Computed properties of Na2MgTiTe4 (P2/m)

Na2MgTiTe4 was modelled from Na2MgZrSe4 (P2/m) by replacing Se by Te, then replacing Zr by Ti.

r2SCAN: meta-GGA DFT (our DFT code), gave the structure
PBEsol: plane-wave DFT (our DFT code), relaxed for itself
PET-OMAD-S: machine-learned potential, relaxed for itself

Computing times, on virtual CPUs of a shared AMD EPYC server
Method | k-points | One run
r2SCAN (our DFT code) | 6×9×5 | 1.8 min on 1 CPU
PBEsol (our DFT code) | 6×9×5 | 63 s on 1 CPU
SCAN+rVV10 (VASP) | 6×9×5 | not given
r2SCAN+SOC (our DFT code) | 6×9×5 | 75 s on 4 CPUs
HISS (our DFT code) | 6×9×5 | 59 s on 8 CPUs
PET-OMAD-S | n/a | under 1 s on 1 CPU
One run is the wall time to compute the 8-atom cell from scratch, at fixed geometry with those k-points, plus any analysis of its bands, orbitals and charges, which differs between methods.

The density of states is a broadened average over interpolated bands, and can be 20% or more from the value at the Fermi level itself.

data_Na2MgTiTe4
_symmetry_space_group_name_H-M 'P2/m'
_symmetry_Int_Tables_number 10
_cell_length_a 7.29
_cell_length_b 4.098
_cell_length_c 7.813
_cell_angle_alpha 90
_cell_angle_beta 107.33
_cell_angle_gamma 90
loop_
_atom_site_label
_atom_site_fract_x
_atom_site_fract_y
_atom_site_fract_z
Na1 0 0 0
Na2 0.5 0.5 0
Mg1 0 0.5 0.5
Te1 0.251 0 0.7153
Te2 0.2747 0.5 0.2869
Ti1 0.5 0 0.5

Formation energy (eV/atom): r2SCAN gives −0.971, PBEsol gives −0.786, PET-OMAD-S gives −0.788
Volume per atom (Å³): r2SCAN gives 27.85, PBEsol gives 26.96, PET-OMAD-S gives 27.05
Bulk modulus (GPa): PBEsol gives 34, PET-OMAD-S gives 33
Density of states at E_F (states/eV per atom): r2SCAN gives 0.16
Shear modulus (GPa): PBEsol gives 18, PET-OMAD-S gives 16
Debye temperature from elasticity (K): PBEsol gives 212, PET-OMAD-S gives 204

It has no band gap in r2SCAN, and the states at the Fermi level are mainly Ti d and Te p.

At 0 K, r2SCAN finds it unstable, with imaginary vibration at the zone centre (down to 113i cm⁻¹), though PBEsol finds no imaginary vibration at the zone centre.